Relaxed structures: Mn2Ir2Co2GaSi

In Mn2Ir2Co2GaSi, one Ga atom in 4 was replaced by Al, Ge or Sn. All runs used one cell of 32 atoms, in which the atoms and the lattice relaxed.

Mn2Ir2Co2GaSi (P-4m2), spin-polarized, relaxed in r2SCAN:
{"group": "P-4m2", "cell": {"a": 4.135, "c": 5.889}, "sites": [["Co", "2g", 0, 0.5, 0.2563], ["Ga", "1b", 0.5, 0.5, 0], ["Ir", "2g", 0, 0.5, 0.7375], ["Mn", "1a", 0, 0, 0], ["Mn", "1c", 0.5, 0.5, 0.5], ["Si", "1d", 0, 0, 0.5]]}

Mn2Ir2Co2GaSi (P-4m2), spin-polarized, relaxed in r2SCAN+rVV10:
{"group": "P-4m2", "cell": {"a": 4.123, "c": 5.87}, "sites": [["Co", "2g", 0, 0.5, 0.2561], ["Ga", "1b", 0.5, 0.5, 0], ["Ir", "2g", 0, 0.5, 0.7379], ["Mn", "1a", 0, 0, 0], ["Mn", "1c", 0.5, 0.5, 0.5], ["Si", "1d", 0, 0, 0.5]]}

Al substituting for Ga in Mn2Ir2Co2GaSi (P-4m2), 1 in 4, spin-polarized, relaxed in r2SCAN:
{"group": "I-4m2", "cell": {"a": 8.27, "c": 11.763}, "sites": [["Al", "2a", 0, 0, 0], ["Co", "8i", 0, 0.2497, 0.8722], ["Co", "8i", 0, 0.2498, 0.3718], ["Ga", "2b", 0, 0, 0.5], ["Ga", "4f", 0, 0.5, 0.0003], ["Ir", "8i", 0, 0.2484, 0.1302], ["Ir", "8i", 0, 0.25, 0.6313], ["Mn", "2c", 0, 0.5, 0.25], ["Mn", "2d", 0, 0.5, 0.75], ["Mn", "4e", 0, 0, 0.2498], ["Mn", "8g", 0.25, 0.25, 0], ["Si", "8h", 0.2497, 0.2503, 0.25]]}

Al substituting for Ga in Mn2Ir2Co2GaSi (P-4m2), 1 in 4, spin-polarized, relaxed in PBEsol:
{"group": "I-4m2", "cell": {"a": 8.209, "c": 11.694}, "sites": [["Al", "2a", 0, 0, 0], ["Co", "8i", 0, 0.2498, 0.8717], ["Co", "8i", 0, 0.2499, 0.3713], ["Ga", "2b", 0, 0, 0.5], ["Ga", "4f", 0, 0.5, 0.0002], ["Ir", "8i", 0, 0.2487, 0.1299], ["Ir", "8i", 0, 0.25, 0.631], ["Mn", "2c", 0, 0.5, 0.25], ["Mn", "2d", 0, 0.5, 0.75], ["Mn", "4e", 0, 0, 0.2497], ["Mn", "8g", 0.25, 0.25, 0.5], ["Si", "8h", 0.2497, 0.2503, 0.25]]}

Al substituting for Ga in Mn2Ir2Co2GaSi (P-4m2), 1 in 4, spin-polarized, relaxed in r2SCAN+rVV10:
{"group": "I-4m2", "cell": {"a": 8.246, "c": 11.727}, "sites": [["Al", "2a", 0, 0, 0], ["Co", "8i", 0, 0.2498, 0.8722], ["Co", "8i", 0, 0.2498, 0.3719], ["Ga", "2b", 0, 0, 0.5], ["Ga", "4f", 0, 0.5, 0.0002], ["Ir", "8i", 0, 0.2485, 0.1301], ["Ir", "8i", 0, 0.25, 0.6312], ["Mn", "2c", 0, 0.5, 0.25], ["Mn", "2d", 0, 0.5, 0.75], ["Mn", "4e", 0, 0, 0.2498], ["Mn", "8g", 0.25, 0.25, 0], ["Si", "8h", 0.2497, 0.2503, 0.25]]}

Ge substituting for Ga in Mn2Ir2Co2GaSi (P-4m2), 1 in 4, spin-polarized, relaxed in r2SCAN:
{"group": "I-4m2", "cell": {"a": 8.272, "c": 11.791}, "sites": [["Co", "8i", 0, 0.2491, 0.8726], ["Co", "8i", 0, 0.2504, 0.3715], ["Ga", "2b", 0, 0, 0.5], ["Ga", "4f", 0, 0.5, 0.0002], ["Ge", "2a", 0, 0, 0], ["Ir", "8i", 0, 0.2478, 0.1299], ["Ir", "8i", 0, 0.2504, 0.6315], ["Mn", "2c", 0, 0.5, 0.25], ["Mn", "2d", 0, 0.5, 0.75], ["Mn", "4e", 0, 0, 0.2513], ["Mn", "8g", 0.2484, 0.2484, 0.5], ["Si", "8h", 0.2499, 0.2501, 0.25]]}

Ge substituting for Ga in Mn2Ir2Co2GaSi (P-4m2), 1 in 4, spin-polarized, relaxed in PBEsol:
{"group": "I-4m2", "cell": {"a": 8.21, "c": 11.728}, "sites": [["Co", "8i", 0, 0.2487, 0.8725], ["Co", "8i", 0, 0.2503, 0.3711], ["Ga", "2b", 0, 0, 0.5], ["Ga", "4f", 0, 0.5, 0.0002], ["Ge", "2a", 0, 0, 0], ["Ir", "8i", 0, 0.248, 0.1296], ["Ir", "8i", 0, 0.2505, 0.6313], ["Mn", "2c", 0, 0.5, 0.25], ["Mn", "2d", 0, 0.5, 0.75], ["Mn", "4e", 0, 0, 0.2513], ["Mn", "8g", 0.2483, 0.2483, 0.5], ["Si", "8h", 0.2497, 0.2503, 0.25]]}

Ge substituting for Ga in Mn2Ir2Co2GaSi (P-4m2), 1 in 4, spin-polarized, relaxed in r2SCAN+rVV10:
{"group": "I-4m2", "cell": {"a": 8.249, "c": 11.752}, "sites": [["Co", "8i", 0, 0.2491, 0.8727], ["Co", "8i", 0, 0.2504, 0.3716], ["Ga", "2b", 0, 0, 0.5], ["Ga", "4f", 0, 0.5, 0.0002], ["Ge", "2a", 0, 0, 0], ["Ir", "8i", 0, 0.2479, 0.1298], ["Ir", "8i", 0, 0.2504, 0.6313], ["Mn", "2c", 0, 0.5, 0.25], ["Mn", "2d", 0, 0.5, 0.75], ["Mn", "4e", 0, 0, 0.2513], ["Mn", "8g", 0.2484, 0.2484, 0.5], ["Si", "8h", 0.2499, 0.2501, 0.25]]}

Sn substituting for Ga in Mn2Ir2Co2GaSi (P-4m2), 1 in 4, spin-polarized, relaxed in r2SCAN:
{"group": "I-4m2", "cell": {"a": 8.296, "c": 11.919}, "sites": [["Co", "8i", 0, 0.25, 0.3721], ["Co", "8i", 0, 0.2544, 0.8689], ["Ga", "2b", 0, 0, 0.5], ["Ga", "4f", 0, 0.5, 0.5002], ["Ir", "8i", 0, 0.2505, 0.6311], ["Ir", "8i", 0, 0.2544, 0.1343], ["Mn", "2c", 0, 0.5, 0.25], ["Mn", "2d", 0, 0.5, 0.75], ["Mn", "4e", 0, 0, 0.252], ["Mn", "8g", 0.2481, 0.2481, 0.5], ["Si", "8h", 0.2492, 0.2508, 0.75], ["Sn", "2a", 0, 0, 0]]}

Sn substituting for Ga in Mn2Ir2Co2GaSi (P-4m2), 1 in 4, spin-polarized, relaxed in PBEsol:
{"group": "I-4m2", "cell": {"a": 8.225, "c": 11.868}, "sites": [["Co", "8i", 0, 0.2499, 0.3717], ["Co", "8i", 0, 0.2543, 0.8682], ["Ga", "2b", 0, 0, 0.5], ["Ga", "4f", 0, 0.5, 0.5002], ["Ir", "8i", 0, 0.2505, 0.6307], ["Ir", "8i", 0, 0.2548, 0.1344], ["Mn", "2c", 0, 0.5, 0.25], ["Mn", "2d", 0, 0.5, 0.75], ["Mn", "4e", 0, 0, 0.2519], ["Mn", "8g", 0.2483, 0.2483, 0.5], ["Si", "8h", 0.249, 0.251, 0.75], ["Sn", "2a", 0, 0, 0]]}

Sn substituting for Ga in Mn2Ir2Co2GaSi (P-4m2), 1 in 4, spin-polarized, relaxed in r2SCAN+rVV10:
{"group": "I-4m2", "cell": {"a": 8.273, "c": 11.878}, "sites": [["Co", "8i", 0, 0.25, 0.3722], ["Co", "8i", 0, 0.2543, 0.869], ["Ga", "2b", 0, 0, 0.5], ["Ga", "4f", 0, 0.5, 0.5002], ["Ir", "8i", 0, 0.2505, 0.631], ["Ir", "8i", 0, 0.2545, 0.1341], ["Mn", "2c", 0, 0.5, 0.25], ["Mn", "2d", 0, 0.5, 0.75], ["Mn", "4e", 0, 0, 0.2519], ["Mn", "8g", 0.2482, 0.2482, 0.5], ["Si", "8h", 0.2492, 0.2508, 0.75], ["Sn", "2a", 0, 0, 0]]}
